Mg4Ni6SbO12 (P1)

The starting structure is that of Cd4Al6O12Te (I-43m), with Al replaced by Ni, Cd replaced by Mg, and Te replaced by Sb.

VASP relaxed the atoms and the lattice in PBE+U, with PBE PAW potentials (O, Mg, Ni_pv, Sb), a 520 eV cutoff, Gaussian smearing of 0.05 eV, U = 6.2 eV on Ni d and 4×4×4 k-points along the computed cell's own vectors. r2SCAN was run once at that geometry, with no U, from the same starting spins. The spins are collinear and spin–orbit coupling is left out, so no moment has an orbital part. An atom's moment is the part within a sphere round it, so the atoms' moments needn't add up to the cell's. In a test, such moments on V to Ni lay typically 0.2 to 0.4 μB from measured ordered moments. In a test, a search of spin orders like the one below ended with antiparallel spins for three in four known antiferromagnets, and with parallel ones for seven in eight ferromagnets.

Computing times, on virtual CPUs of a shared Intel Xeon server
Method | k-points | Work | Runs | Total CPU time
PBE+U (VASP) | 4×4×4 | 1 cell of 23 atoms, relaxed | 53 | 75 h
r2SCAN (VASP) | 4×4×4 | 1 cell of 23 atoms, fixed geometry | 1 | 7 h
A total includes any relaxation, mostly from another method's geometry, and further runs for band edges, spin states, other properties or references, whose cells and meshes can differ.

The relaxed crystal lies within 0.1 Å of the higher symmetry C2. In a test of crystals so near a higher symmetry, about one in twenty had stopped over 1 meV per atom short of its minimum. The PBE+U formation energy is against the pure elements, each relaxed by the same method but with no U on Ni. It includes the fitted corrections of Wang et al. (2021) that the Materials Project uses: −0.687 eV for each O and −2.541 eV for each Ni. In a test on known compounds, such values lay typically 0.05 eV per atom from measured enthalpies, and over 0.18 in one case of ten. It doesn't show whether the crystal is stable against other compounds.

Property | Method and value
Net spin moment of the 23-atom cell | PBE+U gives 1.00 μB, r2SCAN gives 0.10 μB
Formation energy | PBE+U gives −1.282 eV/atom
Volume | PBE+U gives 15.93 Å³ per atom

In PBE+U the state given has antiparallel spins that don't cancel, and a gap at the computed k-points. Its spins started with sizes of 3 μB on Ni. The crystal was first relaxed from a start with parallel spins, and two other patterns of signs were then tried at that geometry. The lower lay 43 meV per atom of Ni below the first state, so it was relaxed in its turn and was taken further. The first had antiparallel spins that don't cancel, with a net moment of 15.71 μB for this cell. An order that wasn't tried may lie lower. While the symmetry was kept, the lowest of these states had partly filled d levels and no gap. So it was relaxed again with no symmetry, which lets the d orbitals fill otherwise. That lowered it by 34 meV per atom, and gave the structure and values here. The orders weren't compared again. Any distortions of under 0.02 Å were then averaged out. The crystal started in the space group I-43m and ended in P1. That change may belong to this one state at 0 K, and need not be seen in a sample. r2SCAN reached another spin state than PBE+U did.

The crystal is triclinic, P1 (No. 1), with a = 7.764 Å, b = 7.781 Å, c = 7.872 Å, α = 110.4°, β = 104.7°, γ = 113.0°. These and the sites are of the conventional cell, and the computed one has 23 atoms.

Element | Site | Position | Spin moment in PBE+U (μB) | Spin moment in r2SCAN (μB)
O | 1a | 0.7294, 0.4707, 0.4581 | 0.04 | −0.01
O | 1a | 0.9851, 0.5283, 0.2283 | −0.18 | 0.19
O | 1a | 0.2487, 0.9977, 0.5522 | −0.19 | 0.17
O | 1a | 0.7468, 0.7524, 0.2714 | −0.26 | 0.34
O | 1a | 0.7381, 0.2847, 0.7349 | 0.04 | −0.03
O | 1a | 0.5518, 0.0049, 0.2675 | 0.04 | −0.03
O | 1a | 0.4740, 0.4664, 0.7233 | 0.02 | −0.01
O | 1a | 0.2597, 0.5303, 0.9998 | 0.05 | −0.03
O | 1a | 0.3074, 0.7595, 0.7699 | 0.25 | −0.30
O | 1a | 0.5211, 0.2578, 0.0010 | −0.26 | 0.32
O | 1a | 0.0123, 0.2705, 0.5411 | 0.29 | −0.34
O | 1a | 0.4457, 0.6914, 0.4438 | −0.19 | 0.17
Mg | 1a | 0.0220, 0.0136, 0.4015 | 0.00 | 0.00
Mg | 1a | 0.9796, 0.3776, 0.9735 | 0.00 | 0.00
Mg | 1a | 0.6112, 0.6186, 0.5997 | 0.00 | 0.00
Mg | 1a | 0.4046, 0.0032, 0.0264 | 0.01 | −0.01
Ni | 1a | 0.4954, 0.7404, 0.2486 | −2.07 | 1.87
Ni | 1a | 0.4903, 0.2444, 0.7506 | −2.07 | 1.86
Ni | 1a | 0.7454, 0.5033, 0.2360 | −2.07 | 1.87
Ni | 1a | 0.2660, 0.5104, 0.7614 | 2.07 | −1.85
Ni | 1a | 0.2236, 0.7211, 0.4965 | 1.75 | −1.58
Ni | 1a | 0.7613, 0.2633, 0.5013 | 2.08 | −1.86
Sb | 1a | 0.9935, 0.9921, 0.9988 | 0.60 | −0.29